Computed properties of MgNiTe4 (P21/c)

The starting structure is that of NiTe2 (Pa-3), with 1/2 of the Ni replaced by Mg in one ordered arrangement.

How was it computed?
Structure relaxed by PBEsol in the program VASP. Relaxed separately: the machine-learned potential PET-OMat-S.

Computing times, on virtual CPUs of a shared server
Method | k-points | One run
PBEsol (VASP) | 5×5×5 | 4 min on 2 CPUs
PET-OMat-S | n/a | under 1 s on 1 CPU
One run is the wall time to compute the 12-atom cell from scratch, at fixed geometry with those k-points, plus any analysis of its bands, orbitals and charges, which differs between methods.

The density of states is a broadened average over interpolated bands, and can be 20% or more from the value at the Fermi level itself. The properties listed below are for a state with no moment on Ni.

What does the calculation predict?
Formation energy (eV/atom): PBEsol gives −0.326, PET-OMat-S gives −0.321
Volume per atom (Å³): PBEsol gives 24.74, PET-OMat-S gives 25.88
Bulk modulus (GPa): PET-OMat-S gives 51
Density of states within 0.4 eV of E_F (states/eV per atom): PBEsol gives 0.51

It has no band gap in PBEsol, and the states at the Fermi level are mainly Ni d and Te p.

What is known of its stability?
At 0 K, PET-OMat-S finds no imaginary vibration at the zone centre.

Where are the atoms?
The crystal is monoclinic (P21/c). Its primitive cell in POSCAR format:
MgNiTe4
1.0
6.669 0 -0.0396
0 6.6557 0
-0.0394 0 6.6898
Mg Ni Te
2 2 8
Direct
0 0.5 0.5
0 0 0
0.5 0.5 0
0.5 0 0.5
0.4042 0.1415 0.8629
0.1469 0.8979 0.3908
0.8531 0.3979 0.1092
0.5958 0.6415 0.6371
0.5958 0.8585 0.1371
0.8531 0.1021 0.6092
0.1469 0.6021 0.8908
0.4042 0.3585 0.3629